Relaxed structures: La5LuO9

In La5LuO9, every Lu atom was replaced by Al or Sc. Each began in the structure of La5LuO9, and the atoms and the lattice relaxed within its symmetry.

La5LuO9 (P3m1), relaxed in r2SCAN (GPAW):
{"group": "P3m1", "cell": {"a": 3.886, "c": 18.193}, "sites": [["La", "1b", "1/3", "2/3", 0.0795], ["La", "1b", "1/3", "2/3", 0.4225], ["La", "1c", "2/3", "1/3", 0.2535], ["La", "1c", "2/3", "1/3", 0.5967], ["La", "1c", "2/3", "1/3", 0.9105], ["Lu", "1b", "1/3", "2/3", 0.7513], ["O", "1a", 0, 0, 0.3339], ["O", "1a", 0, 0, 0.6751], ["O", "1a", 0, 0, 0.9908], ["O", "1b", "1/3", "2/3", 0.2132], ["O", "1b", "1/3", "2/3", 0.5565], ["O", "1b", "1/3", "2/3", 0.8701], ["O", "1c", "2/3", "1/3", 0.1143], ["O", "1c", "2/3", "1/3", 0.4573], ["O", "1c", "2/3", "1/3", 0.7749]]}

La5LuO9 (P3m1), relaxed in PBEsol (CP2K):
{"group": "P3m1", "cell": {"a": 3.877, "c": 18.043}, "sites": [["La", "1b", "1/3", "2/3", 0.0793], ["La", "1b", "1/3", "2/3", 0.4227], ["La", "1c", "2/3", "1/3", 0.2535], ["La", "1c", "2/3", "1/3", 0.5971], ["La", "1c", "2/3", "1/3", 0.9102], ["Lu", "1b", "1/3", "2/3", 0.7511], ["O", "1a", 0, 0, 0.334], ["O", "1a", 0, 0, 0.6753], ["O", "1a", 0, 0, 0.9905], ["O", "1b", "1/3", "2/3", 0.2131], ["O", "1b", "1/3", "2/3", 0.5567], ["O", "1b", "1/3", "2/3", 0.8698], ["O", "1c", "2/3", "1/3", 0.1144], ["O", "1c", "2/3", "1/3", 0.4579], ["O", "1c", "2/3", "1/3", 0.7744]]}

La5AlO9 (P3m1), unstable to distortion according to a learned potential, relaxed in rSCAN (VASP):
{"group": "P3m1", "cell": {"a": 3.846, "c": 17.785}, "sites": [["Al", "1b", "1/3", "2/3", 0.7557], ["La", "1b", "1/3", "2/3", 0.0768], ["La", "1b", "1/3", "2/3", 0.4302], ["La", "1c", "2/3", "1/3", 0.2562], ["La", "1c", "2/3", "1/3", 0.6105], ["La", "1c", "2/3", "1/3", 0.9026], ["O", "1a", 0, 0, 0.334], ["O", "1a", 0, 0, 0.6844], ["O", "1a", 0, 0, 0.98], ["O", "1b", "1/3", "2/3", 0.211], ["O", "1b", "1/3", "2/3", 0.5651], ["O", "1b", "1/3", "2/3", 0.856], ["O", "1c", "2/3", "1/3", 0.1093], ["O", "1c", "2/3", "1/3", 0.4623], ["O", "1c", "2/3", "1/3", 0.766]]}

La5AlO9 (P3m1), unstable to distortion according to a learned potential, relaxed in PBEsol (CP2K):
{"group": "P3m1", "cell": {"a": 3.856, "c": 17.687}, "sites": [["Al", "1b", "1/3", "2/3", 0.7543], ["La", "1b", "1/3", "2/3", 0.0765], ["La", "1b", "1/3", "2/3", 0.4296], ["La", "1c", "2/3", "1/3", 0.2558], ["La", "1c", "2/3", "1/3", 0.6099], ["La", "1c", "2/3", "1/3", 0.9026], ["O", "1a", 0, 0, 0.3345], ["O", "1a", 0, 0, 0.6841], ["O", "1a", 0, 0, 0.981], ["O", "1b", "1/3", "2/3", 0.2114], ["O", "1b", "1/3", "2/3", 0.5653], ["O", "1b", "1/3", "2/3", 0.8569], ["O", "1c", "2/3", "1/3", 0.11], ["O", "1c", "2/3", "1/3", 0.4628], ["O", "1c", "2/3", "1/3", 0.7654]]}

La5ScO9 (P3m1), unstable to distortion according to a learned potential, relaxed in PBEsol (CP2K):
{"group": "P3m1", "cell": {"a": 3.867, "c": 17.854}, "sites": [["La", "1b", "1/3", "2/3", 0.0778], ["La", "1b", "1/3", "2/3", 0.4263], ["La", "1c", "2/3", "1/3", 0.2546], ["La", "1c", "2/3", "1/3", 0.6034], ["La", "1c", "2/3", "1/3", 0.9065], ["O", "1a", 0, 0, 0.3339], ["O", "1a", 0, 0, 0.6794], ["O", "1a", 0, 0, 0.9853], ["O", "1b", "1/3", "2/3", 0.2121], ["O", "1b", "1/3", "2/3", 0.561], ["O", "1b", "1/3", "2/3", 0.864], ["O", "1c", "2/3", "1/3", 0.1119], ["O", "1c", "2/3", "1/3", 0.4602], ["O", "1c", "2/3", "1/3", 0.7711], ["Sc", "1b", "1/3", "2/3", 0.7526]]}
